Relaxed structures: TiTa5W6

One point defect at a time was put into TiTa5W6: Ta vacancy (site 2 of 3); W vacancy (next to 6 Ta and 2 Ti); O interstitial. The perfect cell has 24 atoms. Its lattice was held, and the atoms relaxed.

TiTa5W6 (C2/m), relaxed in r2SCAN:
{"group": "C2/m", "cell": {"a": 7.88, "b": 13.651, "c": 4.553, "beta": 125.3}, "sites": [["Ta", "2d", 0, 0.5, 0.5], ["Ta", "4g", 0, 0.3331, 0], ["Ta", "4h", 0, 0.1649, 0.5], ["Ti", "2a", 0, 0, 0], ["W", "4i", 0.2499, 0, 0.7498], ["W", "8j", 0.2499, 0.3335, 0.7501]]}

TiTa5W6 (C2/m), relaxed in PBEsol:
{"group": "C2/m", "cell": {"a": 7.838, "b": 13.561, "c": 4.529, "beta": 125.3}, "sites": [["Ta", "2d", 0, 0.5, 0.5], ["Ta", "4g", 0, 0.3332, 0], ["Ta", "4h", 0, 0.1652, 0.5], ["Ti", "2a", 0, 0, 0], ["W", "4i", 0.2494, 0, 0.7492], ["W", "8j", 0.2498, 0.1663, 0.2497]]}

A neutral Ta vacancy (site 2 of 3) in TiTa5W6 (C2/m), 24-atom cell, relaxed in r2SCAN:
23
Lattice="-2.2767 -3.2159 -6.8253 2.2767 3.2159 -6.8253 4.5533 -6.4319 0" pbc="T T T"
W 4.546 -4.812 -11.369
Ta 2.277 -3.216 -11.376
W 0.007 -1.62 -11.369
W 2.205 -4.854 -9.1
Ta -0.003 -3.205 -9.08
Ta 4.556 -3.227 -9.08
W 2.348 -1.578 -9.1
Ta 0 0 -9.1
W 0.01 -4.876 -6.887
W 4.544 -1.556 -6.887
Ta 2.289 -6.432 -6.823
W 4.547 -4.813 -6.833
Ti 2.277 -3.216 -6.823
W 0.006 -1.619 -6.833
Ta 2.264 0 -6.823
Ta -0.012 -3.214 -4.574
Ta 4.565 -3.218 -4.574
W 2.267 -4.778 -4.491
W 2.286 -1.654 -4.491
Ta 0 0 -4.539
W 4.489 -4.789 -2.271
W 0.064 -1.643 -2.271
Ti 0 0 -0.011

A neutral Ta vacancy (site 2 of 3) in TiTa5W6 (C2/m), 24-atom cell, relaxed in PBEsol:
23
Lattice="-2.2647 -3.1981 -6.7803 2.2647 3.1981 -6.7803 4.5295 -6.3963 0" pbc="T T T"
W 4.522 -4.787 -11.296
Ta 2.265 -3.198 -11.302
W 0.007 -1.609 -11.296
W 2.198 -4.821 -9.036
Ta -0.004 -3.187 -9.024
Ta 4.533 -3.209 -9.024
W 2.331 -1.576 -9.036
Ta 0 0 -9.04
Ta 2.272 -6.394 -6.779
W 0.011 -4.84 -6.838
W 4.523 -4.784 -6.787
Ti 2.265 -3.198 -6.779
W 0.006 -1.613 -6.787
W 4.519 -1.556 -6.838
Ta 2.258 -0.003 -6.779
W 2.255 -4.752 -4.472
Ta -0.006 -3.198 -4.539
Ta 4.536 -3.199 -4.539
W 2.275 -1.644 -4.472
Ta 0 0 -4.511
W 4.47 -4.766 -2.253
W 0.06 -1.63 -2.253
Ti 0 0 -0.008

A neutral W vacancy (next to 6 Ta and 2 Ti) in TiTa5W6 (C2/m), 24-atom cell, relaxed in r2SCAN:
23
Lattice="-2.2767 -3.2159 -6.8253 2.2767 3.2159 -6.8253 4.5533 -6.4319 0" pbc="T T T"
W 4.554 -4.831 -11.402
Ta 2.264 -3.177 -11.414
W -0.025 -1.616 -11.35
W 2.302 -4.824 -9.124
Ta 4.545 -3.209 -9.083
W 2.276 -1.611 -9.098
Ta 0.008 -0.009 -9.101
Ta 0.011 -3.255 -9.033
Ta 2.223 -6.393 -6.825
W 4.554 -4.824 -6.825
Ti -2.208 -3.247 -6.825
Ti 2.211 -3.224 -6.825
W 4.556 -1.652 -6.825
W -0.003 -1.552 -6.825
Ta 2.33 0.023 -6.825
Ta 0.011 -3.255 -4.617
Ta 4.545 -3.209 -4.567
W 2.276 -1.611 -4.552
W 2.302 -4.824 -4.527
Ta 0.008 -0.009 -4.55
W -0.025 -1.616 -2.301
W 4.554 -4.831 -2.248
Ta 2.264 -3.177 -2.237

A neutral W vacancy (next to 6 Ta and 2 Ti) in TiTa5W6 (C2/m), 24-atom cell, relaxed in PBEsol:
23
Lattice="-2.2647 -3.1981 -6.7803 2.2647 3.1981 -6.7803 4.5295 -6.3963 0" pbc="T T T"
W 4.53 -4.806 -11.328
Ta 2.252 -3.161 -11.339
W -0.024 -1.605 -11.277
W 2.288 -4.795 -9.062
Ta 0.011 -3.236 -8.98
Ta 4.522 -3.191 -9.025
W 2.264 -1.603 -9.037
Ta 0.007 -0.01 -9.039
Ta 2.213 -6.361 -6.78
W 4.53 -4.794 -6.78
Ti -2.2 -3.227 -6.78
Ti 2.205 -3.204 -6.78
W -0.003 -1.551 -6.78
W 4.532 -1.64 -6.78
Ta 2.315 0.021 -6.78
Ta 0.011 -3.236 -4.581
W 2.288 -4.795 -4.499
Ta 4.522 -3.191 -4.535
W 2.264 -1.603 -4.523
Ta 0.007 -0.01 -4.522
W -0.024 -1.605 -2.284
W 4.53 -4.806 -2.233
Ta 2.252 -3.161 -2.222

A neutral O interstitial in TiTa5W6 (C2/m), 24-atom cell, relaxed in r2SCAN:
25
Lattice="-2.2767 -3.2159 -6.8253 2.2767 3.2159 -6.8253 4.5533 -6.4319 0" pbc="T T T"
W 4.553 -4.892 -11.404
Ta 2.28 -3.262 -11.374
W -0.013 -1.699 -11.344
W 2.289 -4.845 -9.139
Ta 0.003 -3.294 -9.1
Ta 4.55 -3.287 -9.093
W 2.277 -1.671 -9.08
Ta -0.003 -0.053 -9.101
O 2.278 -8.168 -6.825
Ta 2.273 -6.181 -6.825
W -0.009 -4.871 -6.825
W 4.563 -4.873 -6.825
Ti 2.274 -3.223 -6.825
W -0.043 -1.672 -6.825
W 4.596 -1.68 -6.825
Ta 2.279 -0.112 -6.825
Ti 2.281 2.818 -6.825
Ta 0.003 -3.294 -4.551
Ta 4.55 -3.287 -4.558
W 2.277 -1.671 -4.57
W 2.289 -4.845 -4.511
Ta -0.003 -0.053 -4.55
Ta 2.28 -3.262 -2.277
W -0.013 -1.699 -2.306
W 4.553 -4.892 -2.247

A neutral O interstitial in TiTa5W6 (C2/m), 24-atom cell, relaxed in PBEsol:
25
Lattice="-2.2647 -3.1981 -6.7803 2.2647 3.1981 -6.7803 4.5295 -6.3963 0" pbc="T T T"
W 4.529 -4.865 -11.33
Ta 2.268 -3.243 -11.3
W -0.013 -1.688 -11.269
W 2.277 -4.816 -9.08
Ta 0.002 -3.276 -9.042
Ta 4.528 -3.268 -9.035
W 2.265 -1.664 -9.018
Ta -0.003 -0.054 -9.04
O 2.267 -8.127 -6.78
Ta 2.261 -6.15 -6.78
W -0.009 -4.841 -6.78
W 4.539 -4.843 -6.78
Ti 2.262 -3.208 -6.78
W -0.039 -1.667 -6.78
W 4.569 -1.672 -6.78
Ta 2.267 -0.107 -6.78
Ti 2.268 2.802 -6.78
W 2.277 -4.816 -4.481
Ta 0.002 -3.276 -4.519
Ta 4.528 -3.268 -4.526
W 2.265 -1.664 -4.543
Ta -0.003 -0.054 -4.521
Ta 2.268 -3.243 -2.261
W -0.013 -1.688 -2.291
W 4.529 -4.865 -2.231
